Relaxed structures: Mg2TaO3

In Mg2TaO3, every O atom was replaced by S or Se. Each began in the structure of Mg2TaO3, and the atoms and the lattice relaxed within its symmetry.

Mg2TaO3 (P-3m1), relaxed in r2SCAN-L (VASP):
{"group": "P-3m1", "cell": {"a": 2.901, "c": 8.024}, "sites": [["Mg", "2d", "1/3", "2/3", 0.3476], ["O", "1b", 0, 0, 0.5], ["O", "2d", "1/3", "2/3", 0.7991], ["Ta", "1a", 0, 0, 0]]}

Mg2TaO3 (P-3m1), relaxed in LDA (SIESTA):
{"group": "P-3m1", "cell": {"a": 2.873, "c": 7.909}, "sites": [["Mg", "2d", "1/3", "2/3", 0.346], ["O", "1b", 0, 0, 0.5], ["O", "2d", "1/3", "2/3", 0.8036], ["Ta", "1a", 0, 0, 0]]}

Mg2TaS3 (P-3m1), unstable to distortion according to a learned potential, relaxed in PBEsol (VASP):
{"group": "P-3m1", "cell": {"a": 3.443, "c": 9.54}, "sites": [["Mg", "2d", "1/3", "2/3", 0.3381], ["S", "1b", 0, 0, 0.5], ["S", "2d", "1/3", "2/3", 0.8328], ["Ta", "1a", 0, 0, 0]]}

Mg2TaS3 (P-3m1), unstable to distortion according to a learned potential, relaxed in LDA (SIESTA):
{"group": "P-3m1", "cell": {"a": 3.431, "c": 9.506}, "sites": [["Mg", "2d", "1/3", "2/3", 0.3379], ["S", "1b", 0, 0, 0.5], ["S", "2d", "1/3", "2/3", 0.8342], ["Ta", "1a", 0, 0, 0]]}

Mg2TaSe3 (P-3m1), unstable to distortion according to a learned potential, relaxed in PBEsol (VASP):
{"group": "P-3m1", "cell": {"a": 3.599, "c": 10.188}, "sites": [["Mg", "2d", "1/3", "2/3", 0.3395], ["Se", "1b", 0, 0, 0.5], ["Se", "2d", "1/3", "2/3", 0.8351], ["Ta", "1a", 0, 0, 0]]}

Mg2TaSe3 (P-3m1), unstable to distortion according to a learned potential, relaxed in r2SCAN-L (VASP):
{"group": "P-3m1", "cell": {"a": 3.636, "c": 10.097}, "sites": [["Mg", "2d", "1/3", "2/3", 0.3397], ["Se", "1b", 0, 0, 0.5], ["Se", "2d", "1/3", "2/3", 0.83], ["Ta", "1a", 0, 0, 0]]}

Mg2TaSe3 (P-3m1), unstable to distortion according to a learned potential, relaxed in LDA (SIESTA):
{"group": "P-3m1", "cell": {"a": 3.593, "c": 10.194}, "sites": [["Mg", "2d", "1/3", "2/3", 0.3397], ["Se", "1b", 0, 0, 0.5], ["Se", "2d", "1/3", "2/3", 0.834], ["Ta", "1a", 0, 0, 0]]}
